Crystal record: Y2InBiO7 (Ama2)

Y2InBiO7 was built from Y3BiO7 (Cmcm) by replacing 33.3% of the Y by In in an ordered pattern.

Method
We optimised the atoms and lattice with plane-wave r2SCAN in our DFT code, keeping the symmetry. We then ran G0W0@HSE06 (VASP) on the result.

Computing times, on virtual CPUs of a shared AMD EPYC server
Method | k-points | One run
r2SCAN (our DFT code) | 5×5×4 | 2.8 min on 1 CPU
HSE06 (VASP) | 3×3×3 | not given
G0W0@HSE06 (VASP) | 2×2×1 | not given
evGW@r2SCAN (VASP) | 2×2×1 | not given
G0W0+BSE (VASP) | 4×4×3 | not given
One run is the wall time to compute the 22-atom cell from scratch, at fixed geometry with those k-points, plus any analysis of its bands, orbitals and charges, which differs between methods. The time of a method with +BSE in its name includes its semilocal bands and screening, but not the run whose gap it borrows.

The G0W0@HSE06 gap is rough, as its basis and k-mesh aren't fully converged. Spin-orbit coupling is left out of the properties listed below, though the crystal holds Bi.

Structure
The crystal is orthorhombic (Ama2). Its primitive cell in extended XYZ format, in Å:
22
Lattice="3.6915 -5.2668 0 3.6915 5.2668 0 0 0 7.6225" pbc="T T T"
O 3.745 -3.804 5.717
O 3.745 3.804 1.906
O 3.717 -0.878 5.717
O 3.717 0.878 1.906
O 3.582 3.842 5.717
O 3.582 -3.842 1.906
O 5.259 -1.33 0.246
O 2.147 1.347 7.391
O 2.147 1.347 4.043
O 5.259 -1.33 3.565
O 5.259 1.33 7.376
O 2.147 -1.347 0.231
O 2.147 -1.347 3.58
O 5.259 1.33 4.058
Y 7.312 0 3.811
Y 7.312 0 0
Y 1.972 2.47 1.906
Y 1.972 -2.47 5.717
In 5.451 -2.543 5.717
In 5.451 2.543 1.906
Bi 3.705 0 3.811
Bi 3.705 0 0

Properties
Band gap (eV): r2SCAN gives 1.93, G0W0@HSE06 gives 3.39
Formation energy (eV/atom): r2SCAN gives −2.495
Volume per atom (Å³): r2SCAN gives 13.47

In r2SCAN the gap is nearly direct; the valence edge is mainly O p; the conduction edge is mainly O p and Bi s. evGW@r2SCAN tends to overestimate gaps. The self-consistent evGW@r2SCAN in the program VASP gives a band gap of 3.38 eV. Excitons were added by the Bethe-Salpeter equation (G0W0+BSE, in VASP), on r2SCAN bands moved rigidly to the gap of G0W0@HSE06. The equation's k-mesh and limited bands can put its refractive index 5% off, or 10% near the absorption edge. Too narrow a borrowed gap puts the excitons too low by as much, and an index too high. In G0W0+BSE, the mean refractive index at 589 nm is 2.17.

Stability
At 0 K, r2SCAN finds no imaginary vibration at the zone centre.